Relaxed structures: Ga6AlSb7

In Ga6AlSb7, every Ga atom was replaced by B or In. Each began in the structure of Ga6AlSb7, and the atoms and the lattice relaxed within its symmetry.

In6AlSb7 (Cm), held on the lattice of Ga6AlSb7, relaxed in PBE (VASP):
{"group": "Cm", "cell": {"a": 19.134, "b": 4.407, "c": 10.768, "beta": 111.92}, "sites": [["Al", "2a", 0.0706, 0.5, 0.7148], ["In", "2a", 0.1454, 0, 0.4381], ["In", "2a", 0.2103, 0.5, 0.1414], ["In", "2a", 0.2821, 0, 0.8589], ["In", "2a", 0.3611, 0.5, 0.5692], ["In", "2a", 0.4324, 0, 0.2882], ["In", "2a", 0.4977, 0.5, 0.9894], ["Sb", "2a", 0.0073, 0, 0.7436], ["Sb", "2a", 0.0736, 0.5, 0.4787], ["Sb", "2a", 0.1388, 0, 0.182], ["Sb", "2a", 0.2063, 0.5, 0.8863], ["Sb", "2a", 0.2907, 0, 0.6125], ["Sb", "2a", 0.3561, 0.5, 0.3141], ["Sb", "2a", 0.4274, 0, 0.0328]]}
